Relaxed structures: TaPt2

The outermost plane of Pt on both faces of a (001) film of TaPt2 was replaced by Ni, Pd or Ag. The film has 12 atoms in its cell. They relaxed, at the in-plane lattice that an earlier step gave it.

A (001) film of TaPt2, about 10 Å thick, relaxed in PBEsol:
12
Lattice="4.8328 0.0001 0 -2.381 4.1646 0 0 0 20.0886" pbc="T T F"
Ta -0.596 1.043 6.58
Pt 1.858 2.462 6.551
Pt -0.612 3.812 6.551
Ta -1.704 2.981 8.818
Pt 3.174 0.185 8.881
Pt 0.682 1.524 8.881
Pt 1.77 2.641 11.207
Pt -0.722 3.979 11.207
Ta -0.677 1.183 11.27
Pt 3.064 0.352 13.537
Pt 0.594 1.703 13.537
Ta -1.785 3.121 13.508

A (001) film of TaPt2, about 10 Å thick, with Ni for the outermost Pt, relaxed in PBEsol:
12
Lattice="4.8328 0.0001 0 -2.381 4.1646 0 0 0 19.9868" pbc="T T F"
Ta -0.644 1.127 6.619
Ni 1.854 2.628 6.702
Ni -0.753 3.9 6.702
Pt 3.168 0.144 8.774
Pt 0.721 1.507 8.774
Ta -1.704 2.981 8.796
Ta -0.677 1.184 11.191
Pt 1.731 2.658 11.212
Pt -0.717 4.021 11.212
Ni 3.205 0.265 13.285
Ni 0.597 1.537 13.285
Ta -1.737 3.038 13.367

A (001) film of TaPt2, about 10 Å thick, with Pd for the outermost Pt, relaxed in PBEsol:
12
Lattice="4.8328 0.0001 0 -2.381 4.1646 0 0 0 19.9868" pbc="T T F"
Pd 1.742 2.654 6.523
Pd -0.719 4.01 6.523
Ta -0.697 1.22 6.6
Pt 3.167 0.168 8.793
Pt 0.701 1.52 8.793
Ta -1.706 2.985 8.82
Ta -0.675 1.18 11.167
Pt 1.751 2.644 11.194
Pt -0.715 3.997 11.194
Ta -1.684 2.945 13.387
Pd 3.171 0.155 13.463
Pd 0.709 1.511 13.463

A (001) film of TaPt2, about 10 Å thick, with Ag for the outermost Pt, relaxed in PBEsol:
12
Lattice="4.8328 0.0001 0 -2.381 4.1646 0 0 0 19.9868" pbc="T T F"
Ag 1.636 2.762 6.306
Ag -0.759 4.156 6.306
Ta -0.788 1.378 6.741
Pt 3.16 0.101 8.806
Pt 0.762 1.493 8.806
Ta -1.686 2.949 8.869
Ta -0.695 1.216 11.118
Pt 1.69 2.672 11.181
Pt -0.708 4.064 11.181
Ta -1.593 2.787 13.246
Ag 3.21 0.009 13.681
Ag 0.815 1.403 13.681
